Relaxed structures: Hg3Te2Cl2

In Hg3Te2Cl2, every Cl atom was replaced by F or I. Each began in the structure of Hg3Te2Cl2, and the atoms and the lattice relaxed within its symmetry.

Hg3Te2Cl2 (I213), relaxed in MS1 (VASP):
{"group": "I2_13", "cell": {"a": 9.604}, "sites": [["Cl", "8a", 0.2436, 0.2436, 0.2436], ["Hg", "12b", 0, 0.25, 0.9367], ["Te", "8a", 0.025, 0.475, 0.525]]}

Hg3Te2Cl2 (I213), relaxed in rSCAN (VASP):
{"group": "I2_13", "cell": {"a": 9.456}, "sites": [["Cl", "8a", 0.2291, 0.2291, 0.2291], ["Hg", "12b", 0, 0.25, 0.9364], ["Te", "8a", 0.0325, 0.4675, 0.5325]]}

Hg3Te2Cl2 (I213), relaxed in vdW-DF-cx (SIESTA):
{"group": "I2_13", "cell": {"a": 9.14}, "sites": [["Cl", "8a", 0.2094, 0.2094, 0.2094], ["Hg", "12b", 0, 0.25, 0.9338], ["Te", "8a", 0.0467, 0.4533, 0.5467]]}

Hg3Te2F2 (I213), unstable to distortion according to a learned potential, relaxed in r2SCAN (our DFT code):
{"group": "I2_13", "cell": {"a": 8.969}, "sites": [["F", "8a", 0.2428, 0.2572, 0.7428], ["Hg", "12b", 0, 0.25, 0.9022], ["Te", "8a", 0.0407, 0.4593, 0.5407]]}

Hg3Te2F2 (I213), unstable to distortion according to a learned potential, relaxed in PBEsol (our DFT code):
{"group": "I2_13", "cell": {"a": 8.89}, "sites": [["F", "8a", 0.2396, 0.2604, 0.7396], ["Hg", "12b", 0, 0.25, 0.9011], ["Te", "8a", 0.0428, 0.4572, 0.5428]]}

Hg3Te2F2 (I213), unstable to distortion according to a learned potential, relaxed in MS1 (VASP):
{"group": "I2_13", "cell": {"a": 8.999}, "sites": [["F", "8a", 0.2394, 0.2606, 0.7394], ["Hg", "12b", 0, 0.25, 0.9059], ["Te", "8a", 0.0389, 0.4611, 0.5389]]}

Hg3Te2F2 (I213), unstable to distortion according to a learned potential, relaxed in vdW-DF-cx (SIESTA):
{"group": "I2_13", "cell": {"a": 8.78}, "sites": [["F", "8a", 0.2429, 0.2429, 0.2429], ["Hg", "12b", 0, 0.25, 0.9067], ["Te", "8a", 0.0505, 0.4495, 0.5505]]}

Hg3Te2I2 (I213), unstable to distortion according to a learned potential, relaxed in PBEsol (our DFT code):
{"group": "I2_13", "cell": {"a": 9.96}, "sites": [["Hg", "12b", 0, 0.25, 0.9413], ["I", "8a", 0.2455, 0.2455, 0.2455], ["Te", "8a", 0.0177, 0.4823, 0.5177]]}

Hg3Te2I2 (I213), unstable to distortion according to a learned potential, relaxed in MS1 (VASP):
{"group": "I2_13", "cell": {"a": 10.199}, "sites": [["Hg", "12b", 0, 0.25, 0.9444], ["I", "8a", 0.2471, 0.2529, 0.7471], ["Te", "8a", 0.0105, 0.4895, 0.5105]]}

Hg3Te2I2 (I213), unstable to distortion according to a learned potential, relaxed in rSCAN (VASP):
{"group": "I2_13", "cell": {"a": 10.152}, "sites": [["Hg", "12b", 0, 0.25, 0.9475], ["I", "8a", 0.2455, 0.2455, 0.2455], ["Te", "8a", 0.0151, 0.4849, 0.5151]]}

Hg3Te2I2 (I213), unstable to distortion according to a learned potential, relaxed in vdW-DF-cx (SIESTA):
{"group": "I2_13", "cell": {"a": 9.782}, "sites": [["Hg", "12b", 0, 0.25, 0.9446], ["I", "8a", 0.2265, 0.2265, 0.2265], ["Te", "8a", 0.0303, 0.4697, 0.5303]]}
